Relaxed structures: PbGeS2

In PbGeS2, every Pb atom was replaced by Sr or Sn. Each began in the structure of PbGeS2, and the atoms and the lattice relaxed within its symmetry.

SnGeS2 (Pmc21), held on the lattice of PbGeS2, relaxed in rev-vdW-DF2 (Quantum ESPRESSO):
{"group": "Pmc2_1", "cell": {"a": 3.928, "b": 4.274, "c": 11.127}, "sites": [["Ge", "2a", 0, 0.1217, 0.8705], ["S", "2a", 0, 0.2201, 0.6567], ["S", "2b", 0.5, 0.2474, 0.3558], ["Sn", "2b", 0.5, 0.3614, 0.117]]}
